Relaxed structures: HfZrCoP

In HfZrCoP, every Co atom was replaced by Ni or Ir. Each began in the structure of HfZrCoP, and the atoms and the lattice relaxed within its symmetry.

HfZrCoP (Pm), relaxed in PBE (VASP):
{"group": "Pm", "cell": {"a": 5.224, "b": 3.619, "c": 7.399, "beta": 109.96}, "sites": [["Co", "1a", 0.6451, 0, 0.2904], ["Co", "1b", 0.3569, 0.5, 0.7102], ["Hf", "1a", 0.2264, 0, 0.4364], ["Hf", "1a", 0.7048, 0, 0.9186], ["P", "1a", 0.1398, 0, 0.7892], ["P", "1b", 0.8607, 0.5, 0.2103], ["Zr", "1b", 0.2927, 0.5, 0.0802], ["Zr", "1b", 0.7737, 0.5, 0.5648]]}

HfZrIrP (Pm), held on the lattice of HfZrCoP, relaxed in PBE (VASP):
{"group": "Pm", "cell": {"a": 5.224, "b": 3.619, "c": 7.399, "beta": 109.96}, "sites": [["Hf", "1a", 0.2233, 0, 0.4265], ["Hf", "1a", 0.7167, 0, 0.9262], ["Ir", "1a", 0.637, 0, 0.2926], ["Ir", "1b", 0.3646, 0.5, 0.7073], ["P", "1a", 0.1202, 0, 0.797], ["P", "1b", 0.8797, 0.5, 0.2032], ["Zr", "1b", 0.2809, 0.5, 0.0731], ["Zr", "1b", 0.7776, 0.5, 0.5741]]}
